Relaxed structures: GaAl4P5

Films of GaAl4P5 with (11-20) faces were cut to different thicknesses. Each has the bulk's composition, and bare surfaces. Indices refer to the conventional cell of the ordered crystal (R3m). On the cubic axes of the simpler crystal in which Al and Ga aren't told apart, (11-20) is of the type {110}. The in-plane lattice was held at the bulk's, and all atoms relaxed.

GaAl4P5 (R3m), relaxed in PBE (VASP):
{"group": "R3m", "cell": {"a": 3.894, "c": 47.668}, "sites": [["Al", "3a", 0, 0, 0], ["Al", "3a", 0, 0, 0.2], ["Al", "3a", 0, 0, 0.6], ["Al", "3a", 0, 0, 0.8], ["Ga", "3a", 0, 0, 0.4], ["P", "3a", 0, 0, 0.15], ["P", "3a", 0, 0, 0.3499], ["P", "3a", 0, 0, 0.55], ["P", "3a", 0, 0, 0.7501], ["P", "3a", 0, 0, 0.95]]}

The (11-20) surface of GaAl4P5 (R3m), 3.9 Å film, relaxed in PBE (VASP):
20
Lattice="16.0476 0 0 -0.9447 6.6775 0 0 0 14.9468" pbc="T T F"
P 14.965 1.138 6.313
P 8.331 2.524 6.317
P 1.741 3.822 6.321
P 11.168 5.178 6.317
P 4.566 6.51 6.316
Ga 12.885 0.529 7.2
Al 6.288 1.842 7.228
Al -0.307 3.147 7.228
Al 9.109 4.534 7.23
Al 2.521 5.833 7.226
Al 9.582 1.195 7.717
Al 2.993 2.494 7.721
Ga 12.413 3.868 7.747
Al 5.816 5.181 7.719
Al -0.779 6.485 7.719
P 2.213 0.483 8.626
P 11.64 1.839 8.63
P 5.038 3.171 8.63
P 14.492 4.477 8.634
P 7.858 5.863 8.63

The (11-20) surface of GaAl4P5 (R3m), 5.8 Å film, relaxed in PBE (VASP):
30
Lattice="16.0476 0 0 -0.9447 6.6775 0 0 0 16.8937" pbc="T T F"
P 15.11 1.002 6.315
P 8.493 2.339 6.315
P 1.887 3.673 6.32
P 11.326 5.002 6.291
P 4.722 6.343 6.319
Ga 12.881 0.517 6.845
Al 6.282 1.849 6.871
Al -0.327 3.188 6.876
Al 9.108 4.523 6.863
Al 2.51 5.853 6.872
Al 15.894 0.175 8.447
P 2.235 0.473 8.447
Al 9.271 1.51 8.447
P 11.656 1.798 8.447
Al 2.674 2.842 8.447
P 5.063 3.143 8.447
Ga 12.104 4.162 8.447
P 14.502 4.485 8.447
Al 5.509 5.51 8.447
P 7.899 5.816 8.447
Ga 12.881 0.517 10.048
Al 6.282 1.849 10.022
Al -0.327 3.188 10.017
Al 9.108 4.523 10.03
Al 2.51 5.853 10.022
P 15.11 1.002 10.579
P 8.493 2.339 10.578
P 1.887 3.673 10.574
P 11.326 5.002 10.602
P 4.722 6.343 10.574

The (11-20) surface of GaAl4P5 (R3m), 7.8 Å film, relaxed in PBE (VASP):
40
Lattice="16.0476 0 0 -0.9447 6.6775 0 0 0 18.8405" pbc="T T F"
P 15.11 1 6.298
P 8.493 2.341 6.298
P 1.891 3.671 6.307
P 11.333 5 6.287
P 4.723 6.343 6.305
Ga 12.918 0.479 6.947
Al 6.323 1.805 6.977
Al -0.282 3.14 6.981
Al 9.153 4.479 6.972
Al 2.551 5.808 6.979
Al 15.949 0.105 8.329
Al 9.335 1.443 8.323
Al 2.735 2.774 8.331
Ga 12.176 4.098 8.334
Al 5.568 5.446 8.329
P 2.27 0.43 8.495
P 11.697 1.758 8.489
P 5.102 3.101 8.498
P 14.546 4.439 8.499
P 7.935 5.775 8.498
P 15.019 1.101 10.341
P 8.407 2.436 10.343
P 1.797 3.769 10.346
P 4.629 6.44 10.343
P 11.225 5.097 10.352
Ga 12.648 0.759 10.506
Al 6.04 2.107 10.512
Al 15.477 3.444 10.511
Al 8.862 4.781 10.518
Al 2.263 6.113 10.51
Al 9.626 1.14 11.868
Al 3.024 2.47 11.862
Ga 12.446 3.818 11.894
Al 5.851 5.144 11.863
Al -0.755 6.479 11.86
P 2.363 0.332 12.534
P 5.195 3.004 12.535
P 14.637 4.339 12.542
P 8.02 5.68 12.542
P 11.805 1.662 12.553
